Relaxed structures: Ca3BN3

Films of Ca3BN3 with (110) faces were cut to different thicknesses. Each has the bulk's composition, and bare surfaces. The in-plane lattice was held at the bulk's, and all atoms relaxed.

Ca3BN3 (P4/mmm), relaxed in PBEsol (GPAW):
{"group": "P4/mmm", "cell": {"a": 3.524, "c": 8.081}, "sites": [["B", "1b", 0, 0, 0.5], ["Ca", "1a", 0, 0, 0], ["Ca", "2h", 0.5, 0.5, 0.2775], ["N", "1c", 0.5, 0.5, 0], ["N", "2g", 0, 0, 0.3326]]}

The (110) surface of Ca3BN3 (P4/mmm), 5.0 Å film, relaxed in PBEsol (GPAW):
14
Lattice="8.0804 0 0 0 4.9833 0 0 0 15.4927" pbc="T T F"
Ca 2.218 0 6.512
Ca 5.862 0 6.512
B 4.04 2.492 6.517
N 0 0 6.599
Ca 0 2.492 6.553
N 2.68 2.492 6.557
N 5.4 2.492 6.557
Ca 0 0 8.94
N 2.68 0 8.936
N 5.4 0 8.936
N 0 2.492 8.894
B 4.04 0 8.976
Ca 2.218 2.492 8.98
Ca 5.862 2.492 8.98

The (110) surface of Ca3BN3 (P4/mmm), 7.5 Å film, relaxed in PBEsol (GPAW):
21
Lattice="8.0804 0 0 0 4.9833 0 0 0 17.9854" pbc="T T F"
Ca 2.202 0 6.489
Ca 5.878 0 6.489
N 2.681 2.492 6.537
B 4.04 2.492 6.491
N 5.4 2.492 6.537
N 0 0 6.576
Ca 0 2.492 6.607
Ca 0 0 8.993
N 2.686 0 8.993
B 4.04 0 8.993
N 5.395 0 8.993
N 0 2.492 8.993
Ca 2.282 2.492 8.993
Ca 5.798 2.492 8.993
N 0 0 11.409
Ca 0 2.492 11.379
N 2.681 2.492 11.449
N 5.4 2.492 11.449
Ca 2.202 0 11.497
Ca 5.878 0 11.497
B 4.04 2.492 11.494

The (110) surface of Ca3BN3 (P4/mmm), 10.0 Å film, relaxed in PBEsol (GPAW):
28
Lattice="8.0804 0 0 0 4.9833 0 0 0 20.4781" pbc="T T F"
Ca 2.198 0 6.485
Ca 5.882 0 6.485
N 2.681 2.492 6.542
B 4.04 2.492 6.496
N 5.4 2.492 6.542
N 0 0 6.586
Ca 0 2.492 6.604
Ca 0 0 9.022
N 2.687 0 8.978
B 4.04 0 8.97
N 5.394 0 8.978
N 0 2.492 8.975
Ca 2.266 2.492 8.984
Ca 5.814 2.492 8.984
N 0 0 11.503
Ca 2.266 0 11.494
Ca 5.814 0 11.494
Ca 0 2.492 11.456
N 2.687 2.492 11.501
B 4.04 2.492 11.508
N 5.394 2.492 11.501
Ca 0 0 13.874
N 2.681 0 13.937
N 5.4 0 13.937
N 0 2.492 13.892
B 4.04 0 13.982
Ca 2.198 2.492 13.993
Ca 5.882 2.492 13.993

The (110) surface of Ca3BN3 (P4/mmm), 12.5 Å film, relaxed in PBEsol (GPAW):
35
Lattice="8.0804 0 0 0 4.9833 0 0 0 22.9708" pbc="T T F"
Ca 2.198 0 6.483
Ca 5.883 0 6.483
N 2.681 2.492 6.539
B 4.04 2.492 6.494
N 5.4 2.492 6.539
N 0 0 6.583
Ca 0 2.492 6.604
Ca 0 0 9.02
N 2.687 0 8.981
B 4.04 0 8.974
N 5.394 0 8.981
N 0 2.492 8.978
Ca 2.263 2.492 8.98
Ca 5.818 2.492 8.98
N 0 0 11.485
Ca 2.25 0 11.485
Ca 5.83 0 11.485
Ca 0 2.492 11.485
N 2.687 2.492 11.485
B 4.04 2.492 11.485
N 5.393 2.492 11.485
Ca 0 0 13.951
N 2.687 0 13.989
B 4.04 0 13.997
N 5.394 0 13.989
N 0 2.492 13.993
Ca 2.263 2.492 13.991
Ca 5.818 2.492 13.991
N 0 0 16.388
Ca 0 2.492 16.367
N 2.681 2.492 16.432
N 5.4 2.492 16.432
Ca 2.198 0 16.488
Ca 5.883 0 16.488
B 4.04 2.492 16.477
